Relaxed structures: Gd2O2Te

In Gd2O2Te, every Gd atom was replaced by Y, La or Dy. Each began in the structure of Gd2O2Te, and the atoms and the lattice relaxed within its symmetry.

Gd2O2Te (I4/mmm), spin-polarized, relaxed in PBE (VASP):
{"group": "I4/mmm", "cell": {"a": 3.98, "c": 12.68}, "sites": [["Gd", "4e", 0, 0, 0.3389], ["O", "4d", 0, 0.5, 0.25], ["Te", "2a", 0, 0, 0]]}

Y2O2Te (I4/mmm), relaxed in PBE (VASP):
{"group": "I4/mmm", "cell": {"a": 3.937, "c": 12.514}, "sites": [["O", "4d", 0, 0.5, 0.25], ["Te", "2a", 0, 0, 0], ["Y", "4e", 0, 0, 0.3367]]}

La2O2Te (I4/mmm), relaxed in PBE (VASP):
{"group": "I4/mmm", "cell": {"a": 4.135, "c": 13.199}, "sites": [["La", "4e", 0, 0, 0.3408], ["O", "4d", 0, 0.5, 0.25], ["Te", "2a", 0, 0, 0]]}

La2O2Te (I4/mmm), held on the lattice of Gd2O2Te, relaxed in PBE (VASP):
{"group": "I4/mmm", "cell": {"a": 3.98, "c": 12.678}, "sites": [["La", "4e", 0, 0, 0.3464], ["O", "4d", 0, 0.5, 0.25], ["Te", "2a", 0, 0, 0]]}
